Relaxed structures: Sc3GeN2

In Sc3GeN2, one N atom in 12 was replaced by C, O or As. All runs used one cell of 36 atoms, in which the atoms and the lattice relaxed.

Sc3GeN2 (P63/mmc), relaxed in r2SCAN:
{"group": "P6_3/mmc", "cell": {"a": 3.221, "c": 18.669}, "sites": [["Ge", "2b", 0, 0, 0.25], ["N", "4f", "1/3", "2/3", 0.0712], ["Sc", "2a", 0, 0, 0], ["Sc", "4f", "1/3", "2/3", 0.6335]]}

Sc3GeN2 (P63/mmc), relaxed in HSE06:
{"group": "P6_3/mmc", "cell": {"a": 3.213, "c": 18.66}, "sites": [["Ge", "2b", 0, 0, 0.25], ["N", "4f", "1/3", "2/3", 0.0711], ["Sc", "2a", 0, 0, 0], ["Sc", "4f", "1/3", "2/3", 0.6333]]}

Sc3GeN2 (P63/mmc), relaxed in HSE03:
{"group": "P6_3/mmc", "cell": {"a": 3.213, "c": 18.685}, "sites": [["Ge", "2b", 0, 0, 0.25], ["N", "4f", "1/3", "2/3", 0.0711], ["Sc", "2a", 0, 0, 0], ["Sc", "4f", "1/3", "2/3", 0.6331]]}

C substituting for N in Sc3GeN2 (P63/mmc), 1 in 12, relaxed in r2SCAN:
{"group": "P31m", "cell": {"a": 5.596, "c": 18.756}, "sites": [["C", "1a", 0, 0, 0.5706], ["Ge", "3c", 0, 0.6738, 0.249], ["Ge", "3c", 0, 0.7084, 0.7509], ["N", "1a", 0, 0, 0.9296], ["N", "2b", "1/3", "2/3", 0.5703], ["N", "2b", "1/3", "2/3", 0.9294], ["N", "3c", 0, 0.3337, 0.0711], ["N", "3c", 0, 0.3344, 0.4263], ["Sc", "1a", 0, 0, 0.1327], ["Sc", "1a", 0, 0, 0.3662], ["Sc", "2b", "1/3", "2/3", 0.1334], ["Sc", "2b", "1/3", "2/3", 0.3653], ["Sc", "3c", 0, 0.3359, 0.8676], ["Sc", "3c", 0, 0.3385, 0.6322], ["Sc", "3c", 0, 0.6666, 0.4991], ["Sc", "3c", 0, 0.6669, 0.0005]]}

C substituting for N in Sc3GeN2 (P63/mmc), 1 in 12, relaxed in PBEsol:
{"group": "P31m", "cell": {"a": 5.531, "c": 18.756}, "sites": [["C", "1a", 0, 0, 0.5706], ["Ge", "3c", 0, 0.6686, 0.249], ["Ge", "3c", 0, 0.6697, 0.7509], ["N", "1a", 0, 0, 0.9296], ["N", "2b", "1/3", "2/3", 0.5699], ["N", "2b", "1/3", "2/3", 0.9297], ["N", "3c", 0, 0.3335, 0.0709], ["N", "3c", 0, 0.334, 0.4268], ["Sc", "1a", 0, 0, 0.1317], ["Sc", "1a", 0, 0, 0.367], ["Sc", "2b", "1/3", "2/3", 0.132], ["Sc", "2b", "1/3", "2/3", 0.3664], ["Sc", "3c", 0, 0.3335, 0.8687], ["Sc", "3c", 0, 0.337, 0.6314], ["Sc", "3c", 0, 0.6658, 0.499], ["Sc", "3c", 0, 0.6665, 0.0003]]}

C substituting for N in Sc3GeN2 (P63/mmc), 1 in 12, relaxed in HSE06:
{"group": "P31m", "cell": {"a": 5.58, "c": 18.757}, "sites": [["C", "1a", 0, 0, 0.5705], ["Ge", "3c", 0, 0.6724, 0.249], ["Ge", "3c", 0, 0.7067, 0.7509], ["N", "1a", 0, 0, 0.9296], ["N", "2b", "1/3", "2/3", 0.5702], ["N", "2b", "1/3", "2/3", 0.9296], ["N", "3c", 0, 0.3336, 0.071], ["N", "3c", 0, 0.3343, 0.4264], ["Sc", "1a", 0, 0, 0.1326], ["Sc", "1a", 0, 0, 0.3663], ["Sc", "2b", "1/3", "2/3", 0.1331], ["Sc", "2b", "1/3", "2/3", 0.3656], ["Sc", "3c", 0, 0.3359, 0.8678], ["Sc", "3c", 0, 0.3383, 0.6319], ["Sc", "3c", 0, 0.6667, 0.4991], ["Sc", "3c", 0, 0.6669, 0.0005]]}

C substituting for N in Sc3GeN2 (P63/mmc), 1 in 12, relaxed in HSE03:
{"group": "P31m", "cell": {"a": 5.582, "c": 18.778}, "sites": [["C", "1a", 0, 0, 0.5705], ["Ge", "3c", 0, 0.6721, 0.249], ["Ge", "3c", 0, 0.7048, 0.7509], ["N", "1a", 0, 0, 0.9296], ["N", "2b", "1/3", "2/3", 0.5701], ["N", "2b", "1/3", "2/3", 0.9296], ["N", "3c", 0, 0.3336, 0.0709], ["N", "3c", 0, 0.3343, 0.4264], ["Sc", "1a", 0, 0, 0.1324], ["Sc", "1a", 0, 0, 0.3665], ["Sc", "2b", "1/3", "2/3", 0.1328], ["Sc", "2b", "1/3", "2/3", 0.3658], ["Sc", "3c", 0, 0.3357, 0.8679], ["Sc", "3c", 0, 0.3382, 0.6319], ["Sc", "3c", 0, 0.6667, 0.4992], ["Sc", "3c", 0, 0.6669, 0.0004]]}

O substituting for N in Sc3GeN2 (P63/mmc), 1 in 12, relaxed in r2SCAN:
{"group": "P31m", "cell": {"a": 5.584, "c": 18.609}, "sites": [["Ge", "3c", 0, 0.6675, 0.2503], ["Ge", "3c", 0, 0.7007, 0.7492], ["N", "1a", 0, 0, 0.9284], ["N", "2b", "1/3", "2/3", 0.5714], ["N", "2b", "1/3", "2/3", 0.9279], ["N", "3c", 0, 0.3329, 0.43], ["N", "3c", 0, 0.3334, 0.0711], ["O", "1a", 0, 0, 0.5708], ["Sc", "1a", 0, 0, 0.1336], ["Sc", "1a", 0, 0, 0.3668], ["Sc", "2b", "1/3", "2/3", 0.1336], ["Sc", "2b", "1/3", "2/3", 0.3663], ["Sc", "3c", 0, 0.3358, 0.866], ["Sc", "3c", 0, 0.341, 0.6348], ["Sc", "3c", 0, 0.6619, 0.4994], ["Sc", "3c", 0, 0.6673, 0.9998]]}

O substituting for N in Sc3GeN2 (P63/mmc), 1 in 12, relaxed in PBEsol:
{"group": "P31m", "cell": {"a": 5.522, "c": 18.602}, "sites": [["Ge", "3c", 0, 0.6669, 0.2503], ["Ge", "3c", 0, 0.6688, 0.7493], ["N", "1a", 0, 0, 0.9283], ["N", "2b", "1/3", "2/3", 0.5712], ["N", "2b", "1/3", "2/3", 0.9282], ["N", "3c", 0, 0.3329, 0.4302], ["N", "3c", 0, 0.3333, 0.0708], ["O", "1a", 0, 0, 0.571], ["Sc", "1a", 0, 0, 0.1322], ["Sc", "1a", 0, 0, 0.3681], ["Sc", "2b", "1/3", "2/3", 0.1323], ["Sc", "2b", "1/3", "2/3", 0.3677], ["Sc", "3c", 0, 0.3334, 0.8669], ["Sc", "3c", 0, 0.3368, 0.6338], ["Sc", "3c", 0, 0.6618, 0.4997], ["Sc", "3c", 0, 0.6667, 0.9996]]}

O substituting for N in Sc3GeN2 (P63/mmc), 1 in 12, relaxed in HSE06:
{"group": "P31m", "cell": {"a": 5.568, "c": 18.6}, "sites": [["Ge", "3c", 0, 0.6672, 0.2503], ["Ge", "3c", 0, 0.6996, 0.7492], ["N", "1a", 0, 0, 0.9284], ["N", "2b", "1/3", "2/3", 0.5713], ["N", "2b", "1/3", "2/3", 0.928], ["N", "3c", 0, 0.3328, 0.4301], ["N", "3c", 0, 0.3334, 0.0709], ["O", "1a", 0, 0, 0.5708], ["Sc", "1a", 0, 0, 0.1334], ["Sc", "1a", 0, 0, 0.367], ["Sc", "2b", "1/3", "2/3", 0.1333], ["Sc", "2b", "1/3", "2/3", 0.3666], ["Sc", "3c", 0, 0.3357, 0.8662], ["Sc", "3c", 0, 0.3411, 0.6347], ["Sc", "3c", 0, 0.6617, 0.4994], ["Sc", "3c", 0, 0.6673, 0.9999]]}

O substituting for N in Sc3GeN2 (P63/mmc), 1 in 12, relaxed in HSE03:
{"group": "P31m", "cell": {"a": 5.569, "c": 18.621}, "sites": [["Ge", "3c", 0, 0.6676, 0.2503], ["Ge", "3c", 0, 0.698, 0.7492], ["N", "1a", 0, 0, 0.9284], ["N", "2b", "1/3", "2/3", 0.5713], ["N", "2b", "1/3", "2/3", 0.9281], ["N", "3c", 0, 0.3328, 0.4301], ["N", "3c", 0, 0.3334, 0.0709], ["O", "1a", 0, 0, 0.5709], ["Sc", "1a", 0, 0, 0.1332], ["Sc", "1a", 0, 0, 0.3672], ["Sc", "2b", "1/3", "2/3", 0.1332], ["Sc", "2b", "1/3", "2/3", 0.3668], ["Sc", "3c", 0, 0.3355, 0.8663], ["Sc", "3c", 0, 0.3408, 0.6345], ["Sc", "3c", 0, 0.6616, 0.4994], ["Sc", "3c", 0, 0.6672, 0.9998]]}

As substituting for N in Sc3GeN2 (P63/mmc), 1 in 12, relaxed in r2SCAN:
{"group": "P31m", "cell": {"a": 5.676, "c": 18.751}, "sites": [["As", "1a", 0, 0, 0.5754], ["Ge", "3c", 0, 0.6882, 0.2478], ["Ge", "3c", 0, 0.7211, 0.7534], ["N", "1a", 0, 0, 0.9309], ["N", "2b", "1/3", "2/3", 0.5705], ["N", "2b", "1/3", "2/3", 0.9302], ["N", "3c", 0, 0.3349, 0.0715], ["N", "3c", 0, 0.3358, 0.4233], ["Sc", "1a", 0, 0, 0.1311], ["Sc", "1a", 0, 0, 0.3665], ["Sc", "2b", "1/3", "2/3", 0.134], ["Sc", "2b", "1/3", "2/3", 0.3608], ["Sc", "3c", 0, 0.3367, 0.8693], ["Sc", "3c", 0, 0.3818, 0.64], ["Sc", "3c", 0, 0.6416, 0.4951], ["Sc", "3c", 0, 0.6666, 0.0013]]}

As substituting for N in Sc3GeN2 (P63/mmc), 1 in 12, relaxed in PBEsol:
{"group": "P31m", "cell": {"a": 5.616, "c": 18.717}, "sites": [["As", "1a", 0, 0, 0.5758], ["Ge", "3c", 0, 0.6808, 0.2479], ["Ge", "3c", 0, 0.715, 0.7535], ["N", "1a", 0, 0, 0.9307], ["N", "2b", "1/3", "2/3", 0.5703], ["N", "2b", "1/3", "2/3", 0.9305], ["N", "3c", 0, 0.3344, 0.0712], ["N", "3c", 0, 0.3346, 0.4239], ["Sc", "1a", 0, 0, 0.1309], ["Sc", "1a", 0, 0, 0.3665], ["Sc", "2b", "1/3", "2/3", 0.1324], ["Sc", "2b", "1/3", "2/3", 0.3623], ["Sc", "3c", 0, 0.3362, 0.8699], ["Sc", "3c", 0, 0.3824, 0.6392], ["Sc", "3c", 0, 0.6426, 0.4951], ["Sc", "3c", 0, 0.6668, 0.001]]}

As substituting for N in Sc3GeN2 (P63/mmc), 1 in 12, relaxed in HSE06:
{"group": "P31m", "cell": {"a": 5.66, "c": 18.748}, "sites": [["As", "1a", 0, 0, 0.5754], ["Ge", "3c", 0, 0.686, 0.2479], ["Ge", "3c", 0, 0.7194, 0.7533], ["N", "1a", 0, 0, 0.9308], ["N", "2b", "1/3", "2/3", 0.5705], ["N", "2b", "1/3", "2/3", 0.9303], ["N", "3c", 0, 0.3346, 0.0713], ["N", "3c", 0, 0.3356, 0.4235], ["Sc", "1a", 0, 0, 0.1312], ["Sc", "1a", 0, 0, 0.3666], ["Sc", "2b", "1/3", "2/3", 0.1336], ["Sc", "2b", "1/3", "2/3", 0.3613], ["Sc", "3c", 0, 0.3367, 0.8694], ["Sc", "3c", 0, 0.3819, 0.6397], ["Sc", "3c", 0, 0.6414, 0.4953], ["Sc", "3c", 0, 0.6666, 0.0012]]}

As substituting for N in Sc3GeN2 (P63/mmc), 1 in 12, relaxed in HSE03:
{"group": "P31m", "cell": {"a": 5.662, "c": 18.767}, "sites": [["As", "1a", 0, 0, 0.5754], ["Ge", "3c", 0, 0.6849, 0.2479], ["Ge", "3c", 0, 0.7187, 0.7533], ["N", "1a", 0, 0, 0.9308], ["N", "2b", "1/3", "2/3", 0.5704], ["N", "2b", "1/3", "2/3", 0.9303], ["N", "3c", 0, 0.3346, 0.0713], ["N", "3c", 0, 0.3355, 0.4236], ["Sc", "1a", 0, 0, 0.1311], ["Sc", "1a", 0, 0, 0.3666], ["Sc", "2b", "1/3", "2/3", 0.1334], ["Sc", "2b", "1/3", "2/3", 0.3615], ["Sc", "3c", 0, 0.3366, 0.8695], ["Sc", "3c", 0, 0.382, 0.6396], ["Sc", "3c", 0, 0.6415, 0.4952], ["Sc", "3c", 0, 0.6667, 0.0012]]}
